Relaxed structures: HfTiSi4

In HfTiSi4, one Ti atom in 4 was replaced by Nb or Ta. All runs used one cell of 24 atoms, in which the atoms and the lattice relaxed.

HfTiSi4 (P2/c), relaxed in PBE (Quantum ESPRESSO):
{"group": "P2/c", "cell": {"a": 6.087, "b": 4.936, "c": 6.087, "beta": 91.99}, "sites": [["Hf", "2f", 0.5, 0.3762, 0.25], ["Si", "4g", 0.1505, 0.3685, 0.9104], ["Si", "4g", 0.3296, 0.1208, 0.5915], ["Ti", "2e", 0, 0.1275, 0.25]]}

Nb substituting for Ti in HfTiSi4 (P2/c), 1 in 4, relaxed in PBE (Quantum ESPRESSO):
24
Lattice="-6.0962 4.9435 0.0007 6.0962 4.9435 -0.0007 0.2122 -4.9435 -6.0829" pbc="T T T"
Si -0.73 -3.123 -5.544
Si -3.888 0.597 -5.52
Si 2.203 0.598 -5.524
Si -0.717 1.844 -5.509
Ti 0.158 -0.623 -4.563
Hf -2.889 3.089 -4.562
Hf 3.207 3.078 -4.563
Ti 0.16 4.32 -4.561
Si -1.89 0.597 -3.604
Si 4.211 0.598 -3.601
Si -5.061 1.844 -3.614
Si 1.048 1.82 -3.58
Si -0.833 3.105 -2.501
Si 5.258 3.137 -2.495
Si -4 4.346 -2.481
Si 2.13 4.329 -2.473
Ti 0.053 0.629 -1.521
Hf -2.995 1.854 -1.522
Hf 3.102 1.854 -1.52
Nb 0.053 5.571 -1.521
Si -2.024 4.329 -0.568
Si 4.106 4.346 -0.561
Si 0.939 3.105 -0.54
Si 0.944 8.08 -0.547

Ta substituting for Ti in HfTiSi4 (P2/c), 1 in 4, relaxed in PBE (Quantum ESPRESSO):
24
Lattice="-6.0944 4.942 0.0008 6.0944 4.942 -0.0008 0.2122 -4.942 -6.0808" pbc="T T T"
Si -0.73 -3.124 -5.542
Si -3.885 0.597 -5.516
Si 2.203 0.598 -5.522
Si -0.716 1.847 -5.505
Ti 0.158 -0.623 -4.566
Hf -2.888 3.089 -4.56
Hf 3.206 3.077 -4.561
Ti 0.16 4.319 -4.556
Si -1.891 0.597 -3.604
Si 4.21 0.598 -3.6
Si -5.06 1.847 -3.615
Si 1.048 1.818 -3.579
Si -0.833 3.102 -2.499
Si 5.257 3.137 -2.495
Si -3.998 4.346 -2.48
Si 2.132 4.324 -2.471
Ti 0.053 0.628 -1.52
Hf -2.999 1.852 -1.522
Hf 3.105 1.852 -1.519
Ta 0.053 5.57 -1.52
Si -2.026 4.324 -0.569
Si 4.104 4.346 -0.561
Si 0.939 3.102 -0.541
Si 0.943 8.079 -0.546
